Crystal record: HfTiV4H8 (I-4)

This crystal was built from HfV2H4 (I41/a) by replacing 50% of the Hf by Ti in an ordered pattern.

We optimised the atoms and lattice with plane-wave r2SCAN in VASP, keeping the symmetry. We then ran LDA (GPAW) on the result. For comparison we relaxed it with PBE (VASP) and the machine-learned potential PET-MAD-S 1.6.

Computing times, on virtual CPUs of a shared server
Method | k-points | One run
r2SCAN (VASP) | 8×8×8 | not given
r2SCAN (GPAW) | 8×8×8 | 5.1 min on 8 CPUs
PBE (VASP) | 8×8×8 | not given
LDA (GPAW) | 8×8×8 | 3 min on 4 CPUs
LAK (VASP) | 8×8×8 | not given
PET-MAD-S 1.6 | n/a | under 1 s on 1 CPU
One run is the wall time to compute the 14-atom cell from scratch, at fixed geometry with those k-points, plus any analysis of its bands, orbitals and charges, which differs between methods.

The density of states is a broadened average over interpolated bands, and can be 20% or more from the value at the Fermi level itself.

Method | Formation energy (eV/atom) | Volume per atom (Å³) | Bulk modulus (GPa) | Density of states within 0.4 eV of E_F (states/eV per atom)
r2SCAN | −0.335 | 7.79 | n/a | 0.46
PBE | −0.293 | 7.89 | n/a | 0.52
PET-MAD-S 1.6 | −0.277 | 7.68 | 153 | n/a
LDA | n/a | n/a | n/a | 0.52

It has no band gap in r2SCAN, and the states at the Fermi level are mainly V d.

At 0 K, PET-MAD-S 1.6 finds no imaginary vibration at the zone centre.

The crystal is tetragonal (I-4). Its primitive cell in POSCAR format:
HfTiV4H8
1.0
-2.6463 2.6463 3.892
2.6463 -2.6463 3.892
2.6463 2.6463 -3.892
H V Ti Hf
8 4 1 1
Direct
0.2596 0.7639 0.1533
0.2361 0.3894 0.4957
0.1353 0.1185 0.6339
0.8937 0.7403 0.5043
0.8815 0.5153 0.0168
0.6106 0.1063 0.8467
0.4986 0.8647 0.9832
0.4847 0.5014 0.3661
0.3764 0.1266 0.251
0.8756 0.1254 0.749
0.8746 0.6236 0.7502
0.8734 0.1244 0.2498
0.25 0.75 0.5
0.5 0.5 0